Relaxed structures: Ta2CN

In Ta2CN, one N atom in 8 was replaced by H or O. All runs used one cell of 32 atoms, in which the atoms and the lattice relaxed.

Ta2CN (Pmma), relaxed in r2SCAN (VASP):
{"group": "Pmma", "cell": {"a": 5.742, "b": 3.004, "c": 5.211}, "sites": [["C", "2f", 0.25, 0.5, 0.8327], ["N", "2e", 0.25, 0, 0.3335], ["Ta", "2a", 0, 0, 0], ["Ta", "2d", 0, 0.5, 0.5]]}

Ta2CN (Pmma), relaxed in LDA (Quantum ESPRESSO):
{"group": "Pmma", "cell": {"a": 5.696, "b": 2.961, "c": 5.134}, "sites": [["C", "2f", 0.25, 0.5, 0.8331], ["N", "2e", 0.25, 0, 0.3336], ["Ta", "2a", 0, 0, 0], ["Ta", "2d", 0, 0.5, 0.5]]}

H substituting for N in Ta2CN (Pmma), 1 in 8, relaxed in r2SCAN (VASP):
{"group": "Fmm2", "cell": {"a": 11.575, "b": 12.01, "c": 10.367}, "sites": [["C", "8c", 0, 0.1227, 0.29], ["C", "8c", 0, 0.1251, 0.7838], ["C", "16e", 0.2485, 0.125, 0.9537], ["H", "4a", 0, 0, 0.5368], ["N", "4a", 0, 0, 0.0363], ["N", "8b", 0.25, 0.25, 0.2032], ["N", "8c", 0, 0.2492, 0.5377], ["N", "8d", 0.2492, 0, 0.2044], ["Ta", "8d", 0.1247, 0, 0.8699], ["Ta", "8d", 0.1286, 0, 0.3661], ["Ta", "16e", 0.124, 0.126, 0.1199], ["Ta", "16e", 0.1249, 0.2495, 0.3722], ["Ta", "16e", 0.1286, 0.1297, 0.6219]]}

H substituting for N in Ta2CN (Pmma), 1 in 8, relaxed in LDA (Quantum ESPRESSO):
{"group": "Fmm2", "cell": {"a": 11.476, "b": 11.842, "c": 10.214}, "sites": [["C", "8c", 0, 0.1229, 0.2902], ["C", "8c", 0, 0.1253, 0.784], ["C", "16e", 0.249, 0.1248, 0.9537], ["H", "4a", 0, 0, 0.5364], ["N", "4a", 0, 0, 0.0365], ["N", "8b", 0.25, 0.25, 0.2032], ["N", "8c", 0, 0.2494, 0.5378], ["N", "8d", 0.2497, 0, 0.2039], ["Ta", "8d", 0.1247, 0, 0.87], ["Ta", "8d", 0.1284, 0, 0.3655], ["Ta", "16e", 0.1241, 0.1254, 0.1199], ["Ta", "16e", 0.1249, 0.2499, 0.3721], ["Ta", "16e", 0.1284, 0.1299, 0.6223]]}

O substituting for N in Ta2CN (Pmma), 1 in 8, relaxed in r2SCAN (VASP):
{"group": "Fmm2", "cell": {"a": 11.562, "b": 11.978, "c": 10.382}, "sites": [["C", "8c", 0, 0.1239, 0.2888], ["C", "8c", 0, 0.125, 0.7851], ["C", "16e", 0.2492, 0.1247, 0.9541], ["N", "4a", 0, 0, 0.0366], ["N", "8b", 0.25, 0.25, 0.2033], ["N", "8c", 0, 0.2487, 0.5374], ["N", "8d", 0.2493, 0, 0.2044], ["O", "4a", 0, 0, 0.5369], ["Ta", "8d", 0.1245, 0, 0.8691], ["Ta", "8d", 0.1272, 0, 0.367], ["Ta", "16e", 0.1243, 0.1254, 0.1204], ["Ta", "16e", 0.1249, 0.2492, 0.3713], ["Ta", "16e", 0.1271, 0.1286, 0.6217]]}

O substituting for N in Ta2CN (Pmma), 1 in 8, relaxed in LDA (Quantum ESPRESSO):
{"group": "Fmm2", "cell": {"a": 11.457, "b": 11.808, "c": 10.232}, "sites": [["C", "8c", 0, 0.124, 0.2887], ["C", "8c", 0, 0.1251, 0.7854], ["C", "16e", 0.2492, 0.1248, 0.9539], ["N", "4a", 0, 0, 0.0368], ["N", "8b", 0.25, 0.25, 0.2031], ["N", "8c", 0, 0.2488, 0.5375], ["N", "8d", 0.2491, 0, 0.2043], ["O", "4a", 0, 0, 0.537], ["Ta", "8d", 0.1245, 0, 0.8694], ["Ta", "8d", 0.1269, 0, 0.3679], ["Ta", "16e", 0.1244, 0.1251, 0.1203], ["Ta", "16e", 0.1249, 0.2494, 0.3712], ["Ta", "16e", 0.1269, 0.1277, 0.6215]]}
